Relaxed structures: TiNb2AlC2

One point defect at a time was put into TiNb2AlC2: Al vacancy (next to 6 Al, 3 Nb and 3 Ti); Al-on-Ti antisite (6-fold site); Nb vacancy (site 1 of 4). The perfect cell has 48 atoms. Its lattice was held, and the atoms relaxed.

TiNb2AlC2 (P3m1), relaxed in PBEsol (Quantum ESPRESSO):
{"group": "P3m1", "cell": {"a": 3.092, "c": 18.712}, "sites": [["Al", "1a", 0, 0, 0.2487], ["Al", "1a", 0, 0, 0.749], ["C", "1b", "1/3", "2/3", 0.0661], ["C", "1b", "1/3", "2/3", 0.4314], ["C", "1c", "2/3", "1/3", 0.5736], ["C", "1c", "2/3", "1/3", 0.9319], ["Nb", "1a", 0, 0, 0.5016], ["Nb", "1b", "1/3", "2/3", 0.8689], ["Nb", "1c", "2/3", "1/3", 0.1296], ["Nb", "1c", "2/3", "1/3", 0.3687], ["Ti", "1a", 0, 0, 0.9992], ["Ti", "1b", "1/3", "2/3", 0.6312]]}

A neutral Al vacancy (next to 6 Al, 3 Nb and 3 Ti) in TiNb2AlC2 (P3m1), 48-atom cell, relaxed in PBEsol (Quantum ESPRESSO):
{"group": "P3m1", "cell": {"a": 6.185, "c": 18.712}, "sites": [["Al", "1a", 0, 0, 0.2487], ["Al", "3d", 0.0003, 0.5002, 0.2487], ["Al", "3d", 0.009, 0.5045, 0.7495], ["C", "1b", "1/3", "2/3", 0.5761], ["C", "1b", "1/3", "2/3", 0.9275], ["C", "1c", "2/3", "1/3", 0.0648], ["C", "1c", "2/3", "1/3", 0.4321], ["C", "3d", 0.1666, 0.3331, 0.0648], ["C", "3d", 0.1667, 0.3334, 0.4327], ["C", "3d", 0.3335, 0.1667, 0.5759], ["C", "3d", 0.3351, 0.1676, 0.9304], ["Nb", "1a", 0, 0, 0.5029], ["Nb", "1b", "1/3", "2/3", 0.1281], ["Nb", "1b", "1/3", "2/3", 0.3701], ["Nb", "1c", "2/3", "1/3", 0.8668], ["Nb", "3d", 0.1647, 0.3295, 0.8676], ["Nb", "3d", 0.3333, 0.1666, 0.3698], ["Nb", "3d", 0.3333, 0.1666, 0.1287], ["Nb", "3d", 0.501, 0.002, 0.5029], ["Ti", "1a", 0, 0, 0.9979], ["Ti", "1c", "2/3", "1/3", 0.6327], ["Ti", "3d", 0.1667, 0.3334, 0.6325], ["Ti", "3d", 0.5008, 0.0016, 0.9977]]}

A neutral Al-on-Ti antisite (6-fold site) in TiNb2AlC2 (P3m1), 48-atom cell, relaxed in PBEsol (Quantum ESPRESSO):
{"group": "P3m1", "cell": {"a": 6.185, "c": 18.712}, "sites": [["Al", "1b", "1/3", "2/3", 0.2484], ["Al", "1b", "1/3", "2/3", 0.7494], ["Al", "1b", "1/3", "2/3", 0.9989], ["Al", "3d", 0.333, 0.1665, 0.2484], ["Al", "3d", 0.3335, 0.1667, 0.7495], ["C", "1a", 0, 0, 0.0659], ["C", "1a", 0, 0, 0.4313], ["C", "1c", "2/3", "1/3", 0.5737], ["C", "1c", "2/3", "1/3", 0.9324], ["C", "3d", 0.0008, 0.5004, 0.0656], ["C", "3d", 0.1666, 0.3333, 0.5737], ["C", "3d", 0.1668, 0.3337, 0.9324], ["C", "3d", 0.5, 0.0001, 0.4313], ["Nb", "1a", 0, 0, 0.8693], ["Nb", "1b", "1/3", "2/3", 0.5016], ["Nb", "1c", "2/3", "1/3", 0.1294], ["Nb", "1c", "2/3", "1/3", 0.3685], ["Nb", "3d", 0.0002, 0.5001, 0.8697], ["Nb", "3d", 0.1667, 0.3333, 0.3686], ["Nb", "3d", 0.1668, 0.3336, 0.1289], ["Nb", "3d", 0.3333, 0.1666, 0.5016], ["Ti", "1a", 0, 0, 0.6313], ["Ti", "3d", 0, 0.5, 0.6313], ["Ti", "3d", 0.3335, 0.1668, 0.9992]]}

A neutral Nb vacancy (site 1 of 4) in TiNb2AlC2 (P3m1), 48-atom cell, relaxed in PBEsol (Quantum ESPRESSO):
{"group": "P3m1", "cell": {"a": 6.185, "c": 18.712}, "sites": [["Al", "1c", "2/3", "1/3", 0.2511], ["Al", "1c", "2/3", "1/3", 0.7491], ["Al", "3d", 0.1594, 0.3187, 0.2511], ["Al", "3d", 0.1674, 0.3348, 0.7488], ["C", "1a", 0, 0, 0.5718], ["C", "1a", 0, 0, 0.9323], ["C", "1b", "1/3", "2/3", 0.0668], ["C", "1b", "1/3", "2/3", 0.4297], ["C", "3d", 0.0008, 0.5004, 0.5724], ["C", "3d", 0.3333, 0.1667, 0.4289], ["C", "3d", 0.3342, 0.1671, 0.0671], ["C", "3d", 0.5, 0.0001, 0.9324], ["Nb", "1a", 0, 0, 0.1299], ["Nb", "1b", "1/3", "2/3", 0.869], ["Nb", "1c", "2/3", "1/3", 0.5038], ["Nb", "3d", 0.0003, 0.5002, 0.1302], ["Nb", "3d", 0.1649, 0.3299, 0.4993], ["Nb", "3d", 0.3335, 0.1667, 0.8691], ["Nb", "3d", 0.5025, 0.0049, 0.3706], ["Ti", "1b", "1/3", "2/3", 0.6292], ["Ti", "1c", "2/3", "1/3", 0.9996], ["Ti", "3d", 0.1668, 0.3336, 0.9997], ["Ti", "3d", 0.3326, 0.1663, 0.63]]}
